Relaxed structures: Al2PAs

In Al2PAs, one As atom in 8 was replaced by Si, S or Ge. All runs used one cell of 32 atoms, in which the atoms and the lattice relaxed.

Al2PAs (Pca21), relaxed in r2SCAN:
{"group": "Pca2_1", "cell": {"a": 6.84, "b": 6.845, "c": 6.839}, "sites": [["Al", "4a", 0.1518, 0.086, 0.1596], ["Al", "4a", 0.1648, 0.5982, 0.3432], ["As", "4a", 0.1404, 0.3882, 0.641], ["P", "4a", 0.1447, 0.8971, 0.8562]]}

Al2PAs (Pca21), relaxed in PBEsol:
{"group": "Pca2_1", "cell": {"a": 6.806, "b": 6.812, "c": 6.804}, "sites": [["Al", "4a", 0.1503, 0.0863, 0.1591], ["Al", "4a", 0.1659, 0.5986, 0.3441], ["As", "4a", 0.1378, 0.3854, 0.6392], ["P", "4a", 0.1434, 0.8963, 0.8576]]}

Si substituting for As in Al2PAs (Pca21), 1 in 8, relaxed in r2SCAN:
32
Lattice="-6.8605 0.0031 -6.8287 6.8154 0.0405 -6.7835 -0.0413 -6.8348 -6.7842" pbc="T T T"
P -1.08 -6.099 -17.961
As 0.907 -4.147 -16.078
Al 2.311 -6.216 -15.915
Al -1.191 -4.037 -14.686
P 4.338 -6.09 -14.557
P -2.553 -6.05 -14.526
Si -4.374 -4.256 -12.712
As 2.409 -4.155 -12.639
As -1.006 -2.633 -12.631
Al -5.863 -6.221 -12.529
Al 0.99 -6.229 -12.498
Al -2.38 -4.09 -11.27
Al 4.503 -4.053 -11.257
Al 1.077 -2.709 -11.251
P -1.016 -6.106 -11.152
P 2.381 -0.677 -11.182
As 0.933 -4.156 -9.219
As -2.484 -2.618 -9.236
As 4.328 -2.601 -9.237
Al 2.308 -6.244 -9.082
Al -1.097 -0.534 -9.103
Al -1.162 -4.085 -7.868
Al -4.583 -2.746 -7.896
Al 2.257 -2.703 -7.8
P -5.896 -0.727 -7.796
P 0.939 -0.66 -7.787
As -0.972 -2.64 -5.842
Al -2.394 -0.559 -5.7
Al 4.445 -0.566 -5.706
Al 1.151 -2.752 -4.52
P 2.425 -0.698 -4.375
Al -1.036 -0.601 -2.333

Si substituting for As in Al2PAs (Pca21), 1 in 8, relaxed in PBEsol:
32
Lattice="-6.8287 0.0044 -6.7936 6.7786 0.0473 -6.7435 -0.0465 -6.7922 -6.7426" pbc="T T T"
P -1.081 -6.047 -17.846
As 0.875 -4.133 -16.01
Al 2.303 -6.166 -15.824
Al -1.201 -4.001 -14.609
P 4.3 -6.039 -14.461
P -2.569 -5.988 -14.422
Si -4.318 -4.269 -12.679
As 2.408 -4.141 -12.579
As -0.994 -2.599 -12.57
Al -5.859 -6.172 -12.458
Al 0.973 -6.185 -12.421
Al -2.375 -4.063 -11.194
Al 4.481 -4.018 -11.192
Al 1.07 -2.683 -11.179
P -1.004 -6.05 -11.067
P 2.369 -0.666 -11.114
As 0.912 -4.142 -9.172
As -2.495 -2.577 -9.193
As 4.274 -2.552 -9.203
Al 2.296 -6.209 -9.026
Al -1.092 -0.521 -9.047
Al -1.166 -4.06 -7.817
Al -4.576 -2.732 -7.847
Al 2.237 -2.674 -7.739
P -5.885 -0.731 -7.735
P 0.922 -0.653 -7.734
As -0.944 -2.599 -5.823
Al 4.41 -0.562 -5.677
Al -2.387 -0.55 -5.665
Al 1.169 -2.754 -4.509
P 2.42 -0.705 -4.338
Al -1.019 -0.603 -2.324

S substituting for As in Al2PAs (Pca21), 1 in 8, spin-polarized, relaxed in r2SCAN:
32
Lattice="-6.7697 0.1099 -6.7887 6.8565 0.0158 -6.8758 0.0904 -6.7656 -6.7692" pbc="T T T"
P -0.918 -6.034 -18.097
As 1.076 -4.058 -16.127
Al 2.527 -6.099 -15.953
Al -0.983 -3.957 -14.711
P -2.304 -5.967 -14.554
P 4.542 -5.997 -14.647
As 2.549 -4.068 -12.684
As -0.848 -2.578 -12.652
Al 1.136 -6.116 -12.546
S -4.311 -4.073 -12.506
Al -5.685 -6.148 -12.42
Al 4.654 -4.054 -11.366
Al -2.205 -3.979 -11.266
Al 1.245 -2.682 -11.229
P 2.534 -0.625 -11.241
P -0.856 -5.976 -11.143
As -2.405 -2.551 -9.253
As 4.488 -2.619 -9.333
Al -1.026 -0.456 -9.202
Al 2.452 -6.152 -9.093
As 1.182 -4 -9.099
Al -1.011 -3.987 -7.913
P 0.984 -0.585 -7.859
Al -4.478 -2.639 -7.839
P -5.775 -0.578 -7.753
Al 2.537 -2.46 -7.744
As -0.874 -2.608 -5.858
Al 4.334 -0.721 -5.93
Al -2.295 -0.531 -5.728
Al 1.171 -2.721 -4.458
P 2.412 -0.667 -4.408
Al -1.011 -0.553 -2.327

S substituting for As in Al2PAs (Pca21), 1 in 8, spin-polarized, relaxed in PBEsol:
32
Lattice="-6.7405 0.1041 -6.7548 6.8222 0.0117 -6.8368 0.0871 -6.7351 -6.7377" pbc="T T T"
P -0.918 -6.02 -18.004
As 1.053 -4.078 -16.061
Al 2.525 -6.089 -15.87
P 4.512 -5.972 -14.556
Al -0.979 -3.957 -14.63
P -2.306 -5.944 -14.468
As 2.544 -4.069 -12.633
As -0.824 -2.55 -12.6
Al 1.106 -6.085 -12.495
S -4.294 -4.052 -12.468
Al -5.661 -6.112 -12.363
Al 4.631 -4.048 -11.298
Al -2.203 -3.965 -11.218
Al 1.244 -2.67 -11.16
P 2.534 -0.633 -11.175
P -0.848 -5.939 -11.073
As 4.437 -2.603 -9.283
As -2.426 -2.523 -9.227
Al -1.015 -0.462 -9.157
Al 2.448 -6.123 -9.058
As 1.172 -3.988 -9.05
Al -1.02 -3.972 -7.886
Al -4.472 -2.627 -7.798
P 0.973 -0.612 -7.806
P -5.757 -0.584 -7.708
Al 2.526 -2.474 -7.649
Al 4.305 -0.726 -5.905
As -0.864 -2.584 -5.843
Al -2.288 -0.535 -5.699
Al 1.157 -2.694 -4.424
P 2.408 -0.661 -4.385
Al -0.998 -0.558 -2.318

S substituting for As in Al2PAs (Pca21), 1 in 8, spin-polarized, relaxed in HSE06:
32
Lattice="-6.7518 0.112 -6.7723 6.8381 0.017 -6.8588 0.0906 -6.7487 -6.7508" pbc="T T T"
P -0.915 -6.016 -18.051
As 1.064 -4.057 -16.097
Al 2.523 -6.085 -15.911
Al -0.982 -3.946 -14.674
P 4.527 -5.979 -14.604
P -2.3 -5.95 -14.51
As 2.547 -4.062 -12.66
As -0.837 -2.559 -12.625
Al 1.128 -6.1 -12.515
S -4.297 -4.069 -12.476
Al -5.666 -6.132 -12.381
Al 4.646 -4.042 -11.339
Al -2.203 -3.964 -11.243
Al 1.248 -2.675 -11.196
P 2.536 -0.627 -11.208
P -0.848 -5.95 -11.106
As 4.468 -2.606 -9.314
As -2.412 -2.535 -9.236
Al -1.025 -0.45 -9.183
Al 2.449 -6.138 -9.069
As 1.18 -3.99 -9.072
Al -1.015 -3.975 -7.898
Al -4.476 -2.631 -7.82
P 0.974 -0.585 -7.838
Al 2.53 -2.447 -7.714
P -5.763 -0.576 -7.73
As -0.865 -2.593 -5.85
Al 4.319 -0.719 -5.918
Al -2.284 -0.526 -5.71
Al 1.173 -2.714 -4.447
P 2.411 -0.665 -4.395
Al -1.005 -0.55 -2.321

Ge substituting for As in Al2PAs (Pca21), 1 in 8, relaxed in r2SCAN:
32
Lattice="-6.8667 0.0015 -6.8278 6.823 0.0381 -6.7841 -0.0401 -6.8474 -6.7861" pbc="T T T"
P -1.085 -6.118 -17.965
As 0.911 -4.157 -16.081
Al 2.317 -6.229 -15.921
Al -1.189 -4.051 -14.685
P 4.347 -6.105 -14.562
P -2.547 -6.069 -14.533
Ge -4.384 -4.268 -12.699
As 2.414 -4.166 -12.642
As -1.002 -2.642 -12.631
Al -5.879 -6.256 -12.529
Al 0.995 -6.24 -12.501
Al -2.36 -4.1 -11.261
Al 4.509 -4.064 -11.26
Al 1.083 -2.72 -11.254
P -1.014 -6.125 -11.156
P 2.384 -0.687 -11.182
As 0.937 -4.163 -9.218
As -2.481 -2.625 -9.231
As 4.337 -2.61 -9.236
Al 2.314 -6.251 -9.082
Al -1.095 -0.54 -9.105
Al -1.158 -4.096 -7.867
Al -4.586 -2.754 -7.899
Al 2.256 -2.697 -7.814
P -5.898 -0.731 -7.801
P 0.943 -0.655 -7.791
As -0.977 -2.643 -5.843
Al -2.399 -0.559 -5.701
Al 4.448 -0.574 -5.708
Al 1.129 -2.728 -4.503
P 2.428 -0.695 -4.374
Al -1.036 -0.605 -2.333

Ge substituting for As in Al2PAs (Pca21), 1 in 8, relaxed in PBEsol:
32
Lattice="-6.8325 0.005 -6.7935 6.7899 0.0379 -6.7509 -0.0378 -6.8056 -6.7507" pbc="T T T"
P -1.073 -6.07 -17.863
As 0.883 -4.15 -16.02
Al 2.32 -6.182 -15.844
Al -1.192 -4.02 -14.613
P 4.32 -6.063 -14.478
P -2.545 -6.018 -14.446
Ge -4.328 -4.27 -12.666
As 2.423 -4.157 -12.592
As -0.982 -2.609 -12.578
Al -5.866 -6.209 -12.466
Al 0.988 -6.201 -12.435
Al -2.346 -4.075 -11.19
Al 4.497 -4.034 -11.204
Al 1.084 -2.7 -11.19
P -0.992 -6.072 -11.081
P 2.378 -0.68 -11.12
As 0.92 -4.153 -9.18
As -2.487 -2.588 -9.195
As 4.291 -2.571 -9.21
Al -1.082 -0.532 -9.058
Al 2.311 -6.216 -9.033
Al -4.573 -2.739 -7.854
Al -1.157 -4.072 -7.82
Al 2.244 -2.673 -7.761
P -5.882 -0.735 -7.744
P 0.931 -0.653 -7.743
As -0.947 -2.599 -5.828
Al 4.415 -0.576 -5.684
Al -2.393 -0.549 -5.672
Al 1.146 -2.728 -4.487
P 2.427 -0.702 -4.337
Al -1.019 -0.607 -2.326

Ge substituting for As in Al2PAs (Pca21), 1 in 8, relaxed in HSE06:
32
Lattice="-6.8607 0.0069 -6.8037 6.8022 0.0457 -6.7452 -0.0487 -6.838 -6.7481" pbc="T T T"
P -1.112 -6.094 -17.871
As 0.898 -4.151 -16.038
Al 2.305 -6.213 -15.843
Al -1.2 -4.032 -14.631
P 4.321 -6.089 -14.481
P -2.575 -6.031 -14.449
Ge -4.371 -4.299 -12.638
As 2.4 -4.157 -12.589
As -1.003 -2.629 -12.576
Al -5.896 -6.266 -12.464
Al 0.981 -6.217 -12.433
Al -2.352 -4.094 -11.197
Al 4.485 -4.049 -11.2
Al 1.076 -2.715 -11.19
P -1.017 -6.112 -11.09
P 2.366 -0.685 -11.124
As 0.927 -4.159 -9.159
As -2.491 -2.604 -9.192
As 4.303 -2.59 -9.184
Al -1.109 -0.523 -9.056
Al 2.297 -6.242 -9.027
Al -4.595 -2.75 -7.873
Al -1.177 -4.09 -7.831
Al 2.227 -2.671 -7.752
P -5.901 -0.735 -7.771
P 0.925 -0.635 -7.751
As -0.977 -2.627 -5.819
Al -2.402 -0.55 -5.671
Al 4.436 -0.572 -5.68
Al 1.125 -2.695 -4.495
P 2.425 -0.685 -4.354
Al -1.035 -0.609 -2.323
